Relaxed structures from a DFT study of GaAs (F-43m) with Cd on 1.56% of the Ga sites (3.4×10²⁰ cm⁻³); periodic array of neutral dopants, at the undoped r2SCAN lattice

They can include metastable forms, forms that only their symmetry keeps from distorting, and reference structures, such as a clean host or a free molecule. Many lattices were held, and may come from another functional.

A doped cell (64 As, 1 Cd and 63 Ga atoms), relaxed in r2SCAN on the undoped crystal's lattice:
128
Lattice="0 11.336 11.336 11.336 0 11.336 11.336 11.336 0" pbc="T T T"
Cd 0 0 0
Ga 2.845 2.845 0.021
Ga 5.668 5.668 0.001
Ga 8.491 8.491 0.021
As 4.265 4.265 1.418
As 7.071 7.071 1.418
As 1.484 1.484 1.484
As 9.852 9.852 1.484
Ga 2.845 0.021 2.845
Ga 0.021 2.845 2.845
Ga 5.667 2.835 2.835
Ga 2.835 5.667 2.835
Ga 8.501 5.669 2.835
Ga 5.669 8.501 2.835
Ga 11.315 8.491 2.845
Ga 8.491 11.315 2.845
As 12.752 9.92 4.242
As 9.92 12.752 4.242
As 4.265 1.418 4.265
As 1.418 4.265 4.265
As 7.085 4.251 4.251
As 4.251 7.085 4.251
As 9.918 7.071 4.265
As 7.071 9.918 4.265
Ga 5.668 0.001 5.668
Ga 2.835 2.835 5.667
Ga 8.501 2.835 5.669
Ga 0.001 5.668 5.668
Ga 5.668 5.668 5.668
Ga 11.335 5.668 5.668
Ga 2.835 8.501 5.669
Ga 8.501 8.501 5.667
Ga 14.166 8.506 5.664
Ga 5.668 11.335 5.668
Ga 11.336 11.336 5.661
Ga 8.506 14.166 5.664
As 7.071 1.418 7.071
As 4.251 4.251 7.085
As 9.918 4.265 7.071
As 1.418 7.071 7.071
As 7.085 7.085 7.085
As 12.754 7.084 7.084
As 4.265 9.918 7.071
As 9.919 9.919 7.084
As 15.588 9.918 7.084
As 7.084 12.754 7.084
As 12.752 12.752 7.084
As 9.918 15.588 7.084
Ga 8.491 0.021 8.491
Ga 5.669 2.835 8.501
Ga 11.315 2.845 8.491
Ga 2.835 5.669 8.501
Ga 8.501 5.667 8.501
Ga 14.166 5.664 8.506
Ga 0.021 8.491 8.491
Ga 5.667 8.501 8.501
Ga 11.336 8.5 8.5
Ga 17.008 8.506 8.506
Ga 2.845 11.315 8.491
Ga 8.5 11.336 8.5
Ga 14.172 11.336 8.5
Ga 5.664 14.166 8.506
Ga 11.336 14.172 8.5
Ga 8.506 17.008 8.506
As 9.852 1.484 9.852
As 12.752 4.242 9.92
As 7.071 4.265 9.918
As 4.265 7.071 9.918
As 9.919 7.084 9.919
As 15.588 7.084 9.918
As 1.484 9.852 9.852
As 7.084 9.919 9.919
As 12.753 9.919 9.919
As 18.43 9.92 9.92
As 4.242 12.752 9.92
As 9.919 12.753 9.919
As 15.588 12.752 9.919
As 7.084 15.588 9.918
As 12.752 15.588 9.919
As 9.92 18.43 9.92
Ga 8.491 2.845 11.315
Ga 5.668 5.668 11.335
Ga 11.336 5.661 11.336
Ga 2.845 8.491 11.315
Ga 8.5 8.5 11.336
Ga 14.172 8.5 11.336
Ga 5.661 11.336 11.336
Ga 11.336 11.336 11.336
Ga 17.011 11.336 11.336
Ga 8.5 14.172 11.336
Ga 14.172 14.172 11.336
Ga 11.336 17.011 11.336
As 9.92 4.242 12.752
As 7.084 7.084 12.754
As 12.752 7.084 12.752
As 4.242 9.92 12.752
As 9.919 9.919 12.753
As 15.588 9.919 12.752
As 7.084 12.752 12.752
As 12.753 12.753 12.753
As 18.43 12.752 12.752
As 9.919 15.588 12.752
As 15.588 15.588 12.754
As 12.752 18.43 12.752
Ga 8.506 5.664 14.166
Ga 5.664 8.506 14.166
Ga 11.336 8.5 14.172
Ga 8.5 11.336 14.172
Ga 14.172 11.336 14.172
Ga 11.336 14.172 14.172
Ga 17.008 14.166 14.166
Ga 14.166 17.008 14.166
As 9.918 7.084 15.588
As 7.084 9.918 15.588
As 12.752 9.919 15.588
As 9.919 12.752 15.588
As 15.588 12.754 15.588
As 12.754 15.588 15.588
As 18.422 15.586 15.586
As 15.586 18.422 15.586
Ga 8.506 8.506 17.008
Ga 11.336 11.336 17.011
Ga 14.166 14.166 17.008
Ga 17.004 17.004 17.004
As 9.92 9.92 18.43
As 12.752 12.752 18.43
As 15.586 15.586 18.422
As 18.422 18.422 18.422
